TiV2CN2 (P-6m2)

TiV2CN2 was built from TiW2CN2 (P-6m2; itself made from WN by substitution) by replacing W by V.

PBEsol: plane-wave DFT, gave the structure
HSE06: hybrid DFT, at the PBEsol geometry
SevenNet-0: machine-learned potential, relaxed for itself

Computing times, on virtual CPUs of a shared Intel Xeon (Granite Rapids) server
Method | k-points | One run
PBEsol | 15×15×5 | 76 s on 1 CPU
r2SCAN | 15×15×5 | 2.2 min on 1 CPU
HSE06 | 9×9×3 | 2.6 min on 2 CPUs
SevenNet-0 | n/a | under 1 s on 1 CPU
One run is the wall time to compute the 6-atom cell from scratch, at fixed geometry with those k-points, plus any analysis of its bands, orbitals and charges, which differs between methods.

The formation energy's elemental references include diamond-cubic C. The plasma energy is the unscreened one, from the bands' slopes on the Fermi surface, which was sampled on a fine grid of its own, and not on the k-mesh. It is not the plasmon's energy, which is shifted by transitions between bands. Among metals that have been measured, Drude fits to optical data mostly come within 10% of such values for simple and noble metals. They are up to about 40% lower for transition metals and their compounds, and lower still for strongly correlated ones. The mean over directions is a root mean square, and can be far from the value in any one direction: here the values in the basal plane and along c differ by a factor of up to 1.6. The spins were started parallel, and another order may lie lower.

The crystal is hexagonal (P-6m2). Its primitive cell in fractional coordinates:
a, b, c = 2.795, 2.795, 7.941 Å; α, β, γ = 90°, 90°, 120°
C 0.6667 0.3333 0
N 0.6667 0.3333 0.6712
N 0.6667 0.3333 0.3288
Ti 0 0 0.5
V 0 0 0.8351
V 0 0 0.1649

Property | PBEsol | HSE06 | SevenNet-0
Formation energy (eV/atom) | −1.027 | n/a | −0.893
Spin moment per atom (μB) | 0.17 | 0.35 | n/a
Volume per atom (Å³) | 8.95 | n/a | 9.47
Drude plasma energy (mean over directions), in eV | 3.50 | n/a | n/a

It has no band gap in PBEsol, and the states at the Fermi level are mainly V d and Ti d.

At 0 K, PBEsol finds no imaginary vibration at the zone centre, though SevenNet-0 finds it unstable, with imaginary vibration in a supercell of 24 atoms (down to 65i cm⁻¹).